Relaxed structures: Ru2PdNi3GeSi2

Hydrostatic pressure was applied to Ru2PdNi3GeSi2. The atoms and the lattice relaxed at each pressure.

Ru2PdNi3GeSi2 (Ama2), relaxed in PBEsol (GPAW):
{"group": "Ama2", "cell": {"a": 7.435, "b": 10.078, "c": 5.903}, "sites": [["Ge", "4b", 0.25, 0.0049, 0.0058], ["Ni", "4a", 0, 0, 0.2594], ["Ni", "8c", 0.003, 0.3741, 0.3847], ["Pd", "4b", 0.25, 0.2883, 0.7206], ["Ru", "4b", 0.25, 0.2111, 0.2269], ["Ru", "4b", 0.25, 0.4962, 0.0853], ["Si", "8c", 0.0001, 0.1646, 0.5121]]}

Ru2PdNi3GeSi2 (Ama2), at 1.5 GPa, relaxed in r2SCAN (VASP):
{"group": "Ama2", "cell": {"a": 7.425, "b": 10.083, "c": 5.907}, "sites": [["Ge", "4b", 0.25, 0.495, 0.494], ["Ni", "4a", 0, 0, 0.7399], ["Ni", "8c", 0.0028, 0.1262, 0.1149], ["Pd", "4b", 0.25, 0.2115, 0.7799], ["Ru", "4b", 0.25, 0.0041, 0.4138], ["Ru", "4b", 0.25, 0.2892, 0.2725], ["Si", "8c", 0, 0.1644, 0.4874]]}

Ru2PdNi3GeSi2 (Ama2), at 1.5 GPa, relaxed in PBEsol (GPAW):
{"group": "Ama2", "cell": {"a": 7.419, "b": 10.057, "c": 5.89}, "sites": [["Ge", "4b", 0.25, 0.0048, 0.0058], ["Ni", "4a", 0, 0, 0.2592], ["Ni", "8c", 0.0029, 0.3741, 0.3848], ["Pd", "4b", 0.25, 0.2883, 0.7207], ["Ru", "4b", 0.25, 0.2112, 0.2269], ["Ru", "4b", 0.25, 0.4963, 0.0852], ["Si", "8c", 0.0001, 0.1646, 0.5121]]}

Ru2PdNi3GeSi2 (Ama2), at 3 GPa, relaxed in r2SCAN (VASP):
{"group": "Ama2", "cell": {"a": 7.411, "b": 10.062, "c": 5.894}, "sites": [["Ge", "4b", 0.25, 0.0049, 0.0057], ["Ni", "4a", 0, 0, 0.2596], ["Ni", "8c", 0.0028, 0.3738, 0.3848], ["Pd", "4b", 0.25, 0.2884, 0.7199], ["Ru", "4b", 0.25, 0.211, 0.227], ["Ru", "4b", 0.25, 0.4961, 0.0856], ["Si", "8c", 0, 0.3356, 0.0122]]}

Ru2PdNi3GeSi2 (Ama2), at 3 GPa, relaxed in PBEsol (GPAW):
{"group": "Ama2", "cell": {"a": 7.405, "b": 10.036, "c": 5.877}, "sites": [["Ge", "4b", 0.25, 0.4953, 0.4937], ["Ni", "4a", 0, 0, 0.7405], ["Ni", "8c", 0.0028, 0.1258, 0.1147], ["Pd", "4b", 0.25, 0.2118, 0.7787], ["Ru", "4b", 0.25, 0.0036, 0.4146], ["Ru", "4b", 0.25, 0.2887, 0.2728], ["Si", "8c", 0.0001, 0.3354, 0.9875]]}

Ru2PdNi3GeSi2 (Ama2), at 6 GPa, relaxed in r2SCAN (VASP):
{"group": "Ama2", "cell": {"a": 7.383, "b": 10.022, "c": 5.869}, "sites": [["Ge", "4b", 0.25, 0.4953, 0.4938], ["Ni", "4a", 0, 0, 0.7403], ["Ni", "8c", 0.0027, 0.126, 0.1147], ["Pd", "4b", 0.25, 0.2117, 0.7793], ["Ru", "4b", 0.25, 0.0037, 0.4143], ["Ru", "4b", 0.25, 0.2888, 0.2728], ["Si", "8c", 0, 0.1644, 0.4875]]}

Ru2PdNi3GeSi2 (Ama2), at 6 GPa, relaxed in PBEsol (GPAW):
{"group": "Ama2", "cell": {"a": 7.378, "b": 9.996, "c": 5.853}, "sites": [["Ge", "4b", 0.25, 0.0045, 0.006], ["Ni", "4a", 0, 0, 0.2589], ["Ni", "8c", 0.0027, 0.3743, 0.385], ["Pd", "4b", 0.25, 0.288, 0.7212], ["Ru", "4b", 0.25, 0.2114, 0.2267], ["Ru", "4b", 0.25, 0.4966, 0.0848], ["Si", "8c", 0.0001, 0.1646, 0.5121]]}
